Relaxed structures: Mn2FeCo

Biaxial strain was applied to Mn2FeCo in the (001) plane. Positive strain is tensile. Indices refer to the conventional cell of the ordered crystal (Amm2). The atoms and the rest of the lattice relaxed, so that the only stress is the imposed one.

Mn2FeCo (Amm2), relaxed in r2SCAN (VASP):
{"group": "Amm2", "cell": {"a": 3.842, "b": 2.422, "c": 17.496}, "sites": [["Co", "2a", 0, 0, 0.4178], ["Co", "2a", 0, 0, 0.6598], ["Fe", "2b", 0.5, 0, 0.3396], ["Fe", "2b", 0.5, 0, 0.5821], ["Mn", "2a", 0, 0, 0.0398], ["Mn", "2a", 0, 0, 0.7922], ["Mn", "2b", 0.5, 0, 0.2086], ["Mn", "2b", 0.5, 0, 0.9601]]}

Mn2FeCo (Amm2), relaxed in PBEsol (VASP):
{"group": "Amm2", "cell": {"a": 3.829, "b": 2.415, "c": 17.446}, "sites": [["Co", "2b", 0.5, 0, 0.3405], ["Co", "2b", 0.5, 0, 0.5822], ["Fe", "2a", 0, 0, 0.4178], ["Fe", "2a", 0, 0, 0.6601], ["Mn", "2a", 0, 0, 0.0401], ["Mn", "2a", 0, 0, 0.7915], ["Mn", "2b", 0.5, 0, 0.2078], ["Mn", "2b", 0.5, 0, 0.96]]}

Mn2FeCo (Amm2), -1% biaxial strain in the (001) plane, relaxed in r2SCAN (VASP):
{"group": "Amm2", "cell": {"a": 3.804, "b": 2.398, "c": 17.631}, "sites": [["Co", "2b", 0.5, 0, 0.3404], ["Co", "2b", 0.5, 0, 0.5824], ["Fe", "2a", 0, 0, 0.4178], ["Fe", "2a", 0, 0, 0.6602], ["Mn", "2a", 0, 0, 0.0396], ["Mn", "2a", 0, 0, 0.7908], ["Mn", "2b", 0.5, 0, 0.2083], ["Mn", "2b", 0.5, 0, 0.9605]]}

Mn2FeCo (Amm2), -1% biaxial strain in the (001) plane, relaxed in PBEsol (VASP):
{"group": "Amm2", "cell": {"a": 3.791, "b": 2.391, "c": 17.577}, "sites": [["Co", "2b", 0.5, 0, 0.3406], ["Co", "2b", 0.5, 0, 0.5824], ["Fe", "2a", 0, 0, 0.4177], ["Fe", "2a", 0, 0, 0.66], ["Mn", "2a", 0, 0, 0.0398], ["Mn", "2a", 0, 0, 0.791], ["Mn", "2b", 0.5, 0, 0.2083], ["Mn", "2b", 0.5, 0, 0.9603]]}

Mn2FeCo (Amm2), -0.5% biaxial strain in the (001) plane, relaxed in r2SCAN (VASP):
{"group": "Amm2", "cell": {"a": 3.823, "b": 2.41, "c": 17.562}, "sites": [["Co", "2b", 0.5, 0, 0.3403], ["Co", "2b", 0.5, 0, 0.5823], ["Fe", "2a", 0, 0, 0.4179], ["Fe", "2a", 0, 0, 0.6603], ["Mn", "2a", 0, 0, 0.0398], ["Mn", "2a", 0, 0, 0.7911], ["Mn", "2b", 0.5, 0, 0.208], ["Mn", "2b", 0.5, 0, 0.9603]]}

Mn2FeCo (Amm2), -0.5% biaxial strain in the (001) plane, relaxed in PBEsol (VASP):
{"group": "Amm2", "cell": {"a": 3.81, "b": 2.403, "c": 17.511}, "sites": [["Co", "2b", 0.5, 0, 0.3406], ["Co", "2b", 0.5, 0, 0.5823], ["Fe", "2a", 0, 0, 0.4177], ["Fe", "2a", 0, 0, 0.66], ["Mn", "2a", 0, 0, 0.04], ["Mn", "2a", 0, 0, 0.7912], ["Mn", "2b", 0.5, 0, 0.208], ["Mn", "2b", 0.5, 0, 0.9602]]}

Mn2FeCo (Amm2), +0.5% biaxial strain in the (001) plane, relaxed in r2SCAN (VASP):
{"group": "Amm2", "cell": {"a": 3.862, "b": 2.434, "c": 17.431}, "sites": [["Co", "2a", 0, 0, 0.4178], ["Co", "2a", 0, 0, 0.6599], ["Fe", "2b", 0.5, 0, 0.3395], ["Fe", "2b", 0.5, 0, 0.5821], ["Mn", "2a", 0, 0, 0.04], ["Mn", "2a", 0, 0, 0.7925], ["Mn", "2b", 0.5, 0, 0.2083], ["Mn", "2b", 0.5, 0, 0.9599]]}

Mn2FeCo (Amm2), +0.5% biaxial strain in the (001) plane, relaxed in PBEsol (VASP):
{"group": "Amm2", "cell": {"a": 3.848, "b": 2.428, "c": 17.383}, "sites": [["Co", "2b", 0.5, 0, 0.3404], ["Co", "2b", 0.5, 0, 0.5822], ["Fe", "2a", 0, 0, 0.4178], ["Fe", "2a", 0, 0, 0.6601], ["Mn", "2a", 0, 0, 0.0403], ["Mn", "2a", 0, 0, 0.7918], ["Mn", "2b", 0.5, 0, 0.2075], ["Mn", "2b", 0.5, 0, 0.9599]]}

Mn2FeCo (Amm2), +1% biaxial strain in the (001) plane, relaxed in r2SCAN (VASP):
{"group": "Amm2", "cell": {"a": 3.881, "b": 2.446, "c": 17.367}, "sites": [["Co", "2a", 0, 0, 0.4179], ["Co", "2a", 0, 0, 0.66], ["Fe", "2b", 0.5, 0, 0.3394], ["Fe", "2b", 0.5, 0, 0.5821], ["Mn", "2a", 0, 0, 0.0401], ["Mn", "2a", 0, 0, 0.7927], ["Mn", "2b", 0.5, 0, 0.2081], ["Mn", "2b", 0.5, 0, 0.9597]]}

Mn2FeCo (Amm2), +1% biaxial strain in the (001) plane, relaxed in PBEsol (VASP):
{"group": "Amm2", "cell": {"a": 3.868, "b": 2.44, "c": 17.322}, "sites": [["Co", "2b", 0.5, 0, 0.3403], ["Co", "2b", 0.5, 0, 0.5821], ["Fe", "2a", 0, 0, 0.4179], ["Fe", "2a", 0, 0, 0.6602], ["Mn", "2a", 0, 0, 0.0404], ["Mn", "2a", 0, 0, 0.7921], ["Mn", "2b", 0.5, 0, 0.2073], ["Mn", "2b", 0.5, 0, 0.9597]]}

Mn2FeCo (Amm2), +1% biaxial strain in the (001) plane, other dimensions held, relaxed in r2SCAN (VASP):
{"group": "Amm2", "cell": {"a": 3.881, "b": 2.446, "c": 17.496}, "sites": [["Co", "2a", 0, 0, 0.4179], ["Co", "2a", 0, 0, 0.6599], ["Fe", "2b", 0.5, 0, 0.3395], ["Fe", "2b", 0.5, 0, 0.582], ["Mn", "2a", 0, 0, 0.04], ["Mn", "2a", 0, 0, 0.7926], ["Mn", "2b", 0.5, 0, 0.2082], ["Mn", "2b", 0.5, 0, 0.9599]]}

Mn2FeCo (Amm2), +1% biaxial strain in the (001) plane, other dimensions held, relaxed in PBEsol (VASP):
{"group": "Amm2", "cell": {"a": 3.868, "b": 2.44, "c": 17.446}, "sites": [["Co", "2b", 0.5, 0, 0.3404], ["Co", "2b", 0.5, 0, 0.5821], ["Fe", "2a", 0, 0, 0.4179], ["Fe", "2a", 0, 0, 0.6601], ["Mn", "2a", 0, 0, 0.0403], ["Mn", "2a", 0, 0, 0.7919], ["Mn", "2b", 0.5, 0, 0.2074], ["Mn", "2b", 0.5, 0, 0.9598]]}
